Triclinic LiAg3Hg2Si2Se8 from first principles

This crystal was built from Cu2HgSiSe4 (Pmn21) by replacing Cu by Li, then replacing 75% of the Li by Ag in an ordered pattern.

VASP relaxed the cell in PBEsol, with PBE PAW potentials (Li_sv, Si, Se, Ag, Hg), a 520 eV cutoff, Gaussian smearing of 0.02 eV. That geometry also served for the hybrid HSE06 (VASP). A copy was also relaxed with the machine-learned potential PET-MAD-S 1.6.

Computing times, on virtual CPUs of a shared AMD EPYC server
Method | k-points | One run
PBEsol (VASP) | 3×4×4 | 3.6 min on 4 CPUs
r2SCAN (VASP) | 3×4×4 | 6.7 min on 4 CPUs
HSE06 (VASP) | 2×2×2 | 4.2 min on 16 CPUs
PET-MAD-S 1.6 | n/a | under 1 s on 1 CPU
One run is the wall time to compute the 16-atom cell from scratch, at fixed geometry with those k-points, plus any analysis of its bands, orbitals and charges, which differs between methods.

Spin-orbit coupling is left out of the properties listed below, though the crystal holds Hg.

The crystal is triclinic (P1). Its primitive cell in fractional coordinates:
a, b, c = 8.062, 7.19, 6.834 Å; α, β, γ = 90°, 89.94°, 90.19°
Si 0.999 0.6739 0.509
Si 0.4996 0.3245 0.0111
Ag 0.2586 0.821 0.9898
Ag 0.246 0.1862 0.4947
Ag 0.7472 0.831 0.9877
Li 0.7574 0.1754 0.5008
Se 0.0002 0.6893 0.1732
Se 0.5096 0.3039 0.6758
Se 0.9934 0.3739 0.6185
Se 0.5036 0.6251 0.1186
Se 0.2298 0.8352 0.6151
Se 0.2684 0.1653 0.1179
Se 0.7707 0.8368 0.6134
Se 0.7247 0.1663 0.1317
Hg 0.9944 0.3575 0.0099
Hg 0.4974 0.6345 0.5103

At 0 K, PET-MAD-S 1.6 finds no imaginary vibration at the zone centre.

Band gap (eV): PBEsol gives 0.20, HSE06 gives 1.22
Formation energy (eV/atom): PBEsol gives −0.355, PET-MAD-S 1.6 gives −0.454
Volume per atom (Å³): PBEsol gives 24.76, PET-MAD-S 1.6 gives 25.46
Bulk modulus (GPa): PET-MAD-S 1.6 gives 44

The PBEsol gap is so narrow that the bands may be crossed or inverted.